Bi2SeS3 (Cm)

Bi2SeS3 was modelled from BiSe2 (C2/m) by replacing 75% of the Se by S in an ordered pattern.

Method
We optimised the atoms and lattice with plane-wave HSE06+D3 in VASP, keeping the symmetry. For comparison we relaxed it with r2SCAN+D3(BJ) (VASP) and the machine-learned potential PET-OMAD-S+D3(BJ).

Computing times, on virtual CPUs of a shared Intel Xeon server
Method | k-points | One run
HSE06+D3 (VASP) | 3×3×3 | 10 min on 16 CPUs
r2SCAN+D3(BJ) (VASP) | 6×6×6 | 4.4 min on 8 CPUs
r2SCAN+rVV10 (VASP) | 6×6×6 | 14 min on 1 CPU
rMS-RPBEl (VASP) | 6×6×6 | 12 min on 4 CPUs
PET-OMAD-S+D3(BJ) | n/a | under 1 s on 1 CPU
One run is the wall time to compute the 12-atom cell from scratch, at fixed geometry with those k-points, plus any analysis of its bands, orbitals and charges, which differs between methods. Semilocal runs correct the energies, forces and stresses of HSE06+D3 (VASP) for a coarse k-mesh, and a single run's time leaves them out.

Spin-orbit coupling is left out of the properties listed below, though the crystal holds Bi. The formation energy's elemental references include the S8 molecule. HSE06+D3 (VASP): In tests on layered crystals, this functional mostly had a layer's own lattice within 1%, but put the layers 2 to 3% too far apart. The HSE06+D3 k-mesh is coarse, which can put its gap about 0.1 eV off.

Structure
The crystal is monoclinic (Cm). Its primitive cell in extended XYZ format, in Å:
12
Lattice="0 -4.0486 0 -8.044 2.0243 -0.0236 -0.9263 2.0243 -9.2013" pbc="T T T"
S -4.412 -2.024 -1.498
S -4.609 2.024 -7.84
S -0.918 -2.024 -3.177
S -8.055 2.024 -5.943
S -3.424 0 -4.246
S -7.057 0 -0.512
Se -5.485 0 -4.999
Se -1.906 0 -8.678
Bi -1.921 -2.024 -5.544
Bi -7.023 2.024 -3.558
Bi -6.429 0 -8.364
Bi -2.582 0 -0.991

Stability
At 0 K, PET-OMAD-S+D3(BJ) finds almost no stiffness against one strain. Its HSE06+D3 energy of mixing from BiSe2 and BiS2 in the C2/m structure is +6 meV/atom.

Properties
Band gap (eV): HSE06+D3 gives 1.74, r2SCAN+D3(BJ) gives 1.31
Formation energy (eV/atom): r2SCAN+D3(BJ) gives −0.403, PET-OMAD-S+D3(BJ) gives −0.439
Volume per atom (Å³): HSE06+D3 gives 24.96, r2SCAN+D3(BJ) gives 24.89, PET-OMAD-S+D3(BJ) gives 22.49
Harmonic-mean hole mass (m_e): r2SCAN+D3(BJ) gives 0.32

In HSE06+D3 the gap is indirect.